Crystal record: PbMnI4 (R-3m)

This crystal was modelled from PbCdI4 (R-3m; itself made from PbI2 by substitution) by replacing Cd by Mn.

How was it computed?
Our DFT code relaxed the cell in PBE+D3(BJ), with our DFT code's soft PAW datasets, plane waves to 420 eV, Gaussian smearing of 0.02 eV. That geometry also served for the hybrid HSE06 (VASP).

Computing times, on virtual CPUs of a shared Intel Xeon (Granite Rapids) server
Method | k-points | One run
PBE+D3(BJ) (our DFT code) | 6×6×6 | 3.8 min on 1 CPU
HSE06 (VASP) | 3×3×3 | not given
One run is the wall time to compute the 6-atom cell from scratch, at fixed geometry with those k-points, plus any analysis of its bands, orbitals and charges, which differs between methods.

The HSE06 k-mesh misses a band edge, which was reached by a step of 0.08 eV along the PBE+D3(BJ) bands. Spin-orbit coupling is left out of the properties listed below, though the crystal holds I and Pb. The formation energy's elemental references include the I2 molecule and antiferromagnetic fcc Mn. Bulk PbMnI4 was computed with parallel spins. At its relaxed geometry under PBE+D3(BJ), the lower of two antiparallel starts ends within 15 meV per magnetic atom, so the true order is left open.

Where are the atoms?
The crystal is trigonal (R-3m). Its primitive cell in extended XYZ format, in Å:
6
Lattice="-4.2613 0 0 2.1307 -3.6904 0 -2.1307 1.2301 13.9424" pbc="T T T"
Mn -2.131 -1.23 6.971
I 0 -2.46 8.555
I -4.261 0 5.387
I 0 -2.46 2.053
I -4.261 0 11.889
Pb 0 0 0

What is known of its stability?
At 0 K, PBE+D3(BJ) finds no imaginary vibration at the zone centre.

What does the calculation predict?
Band gap (eV): PBE+D3(BJ) gives 1.33, HSE06 gives 3.14
Formation energy (eV/atom): PBE+D3(BJ) gives −0.828
Spin moment per atom (μB): PBE+D3(BJ) gives 0.83, HSE06 gives 0.83
Volume per atom (Å³): PBE+D3(BJ) gives 36.54
Bulk modulus (GPa): PBE+D3(BJ) gives 16

In PBE+D3(BJ) the valence edge is mainly I p; the conduction edge is mainly Mn d.